Relaxed structures: SrCuPtGe2

In SrCuPtGe2, every Ge atom was replaced by Ga or Sn. Each began in the structure of SrCuPtGe2, and the atoms and the lattice relaxed within its symmetry.

SrCuPtGe2 (I-4m2), relaxed in optPBE-vdW (VASP):
{"group": "I-4m2", "cell": {"a": 4.398, "c": 10.381}, "sites": [["Cu", "2d", 0, 0.5, 0.75], ["Ge", "4e", 0, 0, 0.3711], ["Pt", "2c", 0, 0.5, 0.25], ["Sr", "2a", 0, 0, 0]]}

SrCuPtGa2 (I-4m2), unstable to distortion according to a learned potential, relaxed in PBEsol (our DFT code) (doubtful: two programs disagree under PBEsol):
{"group": "I-4m2", "cell": {"a": 4.32, "c": 10.251}, "sites": [["Cu", "2d", 0, 0.5, 0.75], ["Ga", "4e", 0, 0, 0.3695], ["Pt", "2c", 0, 0.5, 0.25], ["Sr", "2a", 0, 0, 0]]}

SrCuPtGa2 (I-4m2), unstable to distortion according to a learned potential, relaxed in optPBE-vdW (VASP):
{"group": "I-4m2", "cell": {"a": 4.485, "c": 10.147}, "sites": [["Cu", "2d", 0, 0.5, 0.75], ["Ga", "4e", 0, 0, 0.3667], ["Pt", "2c", 0, 0.5, 0.25], ["Sr", "2a", 0, 0, 0]]}

SrCuPtGa2 (I-4m2), unstable to distortion according to a learned potential, relaxed in r2SCAN+SOC (our DFT code):
{"group": "I-4m2", "cell": {"a": 4.351, "c": 10.325}, "sites": [["Cu", "2d", 0, 0.5, 0.75], ["Ga", "4e", 0, 0, 0.3676], ["Pt", "2c", 0, 0.5, 0.25], ["Sr", "2a", 0, 0, 0]]}

SrCuPtGa2 (I-4m2), unstable to distortion according to a learned potential, relaxed in HSE06 (our DFT code):
{"group": "I-4m2", "cell": {"a": 4.463, "c": 10.065}, "sites": [["Cu", "2d", 0, 0.5, 0.75], ["Ga", "4e", 0, 0, 0.3641], ["Pt", "2c", 0, 0.5, 0.25], ["Sr", "2a", 0, 0, 0]]}

SrCuPtSn2 (I-4m2), unstable to distortion according to a learned potential, relaxed in PBEsol (our DFT code):
{"group": "I-4m2", "cell": {"a": 4.583, "c": 10.842}, "sites": [["Cu", "2d", 0, 0.5, 0.75], ["Pt", "2c", 0, 0.5, 0.25], ["Sn", "4e", 0, 0, 0.3667], ["Sr", "2a", 0, 0, 0]]}

SrCuPtSn2 (I-4m2), unstable to distortion according to a learned potential, relaxed in optPBE-vdW (VASP):
{"group": "I-4m2", "cell": {"a": 4.696, "c": 10.968}, "sites": [["Cu", "2d", 0, 0.5, 0.75], ["Pt", "2c", 0, 0.5, 0.25], ["Sn", "4e", 0, 0, 0.3658], ["Sr", "2a", 0, 0, 0]]}

SrCuPtSn2 (I-4m2), unstable to distortion according to a learned potential, relaxed in r2SCAN+SOC (our DFT code):
{"group": "I-4m2", "cell": {"a": 4.608, "c": 10.947}, "sites": [["Cu", "2d", 0, 0.5, 0.75], ["Pt", "2c", 0, 0.5, 0.25], ["Sn", "4e", 0, 0, 0.3661], ["Sr", "2a", 0, 0, 0]]}

SrCuPtSn2 (I-4m2), unstable to distortion according to a learned potential, relaxed in HSE06 (our DFT code):
{"group": "I-4m2", "cell": {"a": 4.633, "c": 10.898}, "sites": [["Cu", "2d", 0, 0.5, 0.75], ["Pt", "2c", 0, 0.5, 0.25], ["Sn", "4e", 0, 0, 0.3659], ["Sr", "2a", 0, 0, 0]]}

SrCuPtSn2 (I-4m2), held on the lattice of SrCuPtGe2, relaxed in r2SCAN (our DFT code):
{"group": "I-4m2", "cell": {"a": 4.321, "c": 10.333}, "sites": [["Cu", "2d", 0, 0.5, 0.75], ["Pt", "2c", 0, 0.5, 0.25], ["Sn", "4e", 0, 0, 0.3728], ["Sr", "2a", 0, 0, 0]]}

SrCuPtSn2 (I-4m2), held on the lattice of SrCuPtGe2, relaxed in PBEsol (our DFT code):
{"group": "I-4m2", "cell": {"a": 4.289, "c": 10.256}, "sites": [["Cu", "2d", 0, 0.5, 0.75], ["Pt", "2c", 0, 0.5, 0.25], ["Sn", "4e", 0, 0, 0.3734], ["Sr", "2a", 0, 0, 0]]}

SrCuPtSn2 (I-4m2), held on the lattice of SrCuPtGe2, relaxed in optPBE-vdW (VASP):
{"group": "I-4m2", "cell": {"a": 4.397, "c": 10.381}, "sites": [["Cu", "2d", 0, 0.5, 0.75], ["Pt", "2c", 0, 0.5, 0.25], ["Sn", "4e", 0, 0, 0.3722], ["Sr", "2a", 0, 0, 0]]}

SrCuPtSn2 (I-4m2), held on the lattice of SrCuPtGe2, relaxed in r2SCAN+SOC (our DFT code):
{"group": "I-4m2", "cell": {"a": 4.312, "c": 10.356}, "sites": [["Cu", "2d", 0, 0.5, 0.75], ["Pt", "2c", 0, 0.5, 0.25], ["Sn", "4e", 0, 0, 0.373], ["Sr", "2a", 0, 0, 0]]}

SrCuPtSn2 (I-4m2), held on the lattice of SrCuPtGe2, relaxed in HSE06 (our DFT code):
{"group": "I-4m2", "cell": {"a": 4.346, "c": 10.265}, "sites": [["Cu", "2d", 0, 0.5, 0.75], ["Pt", "2c", 0, 0.5, 0.25], ["Sn", "4e", 0, 0, 0.3719], ["Sr", "2a", 0, 0, 0]]}
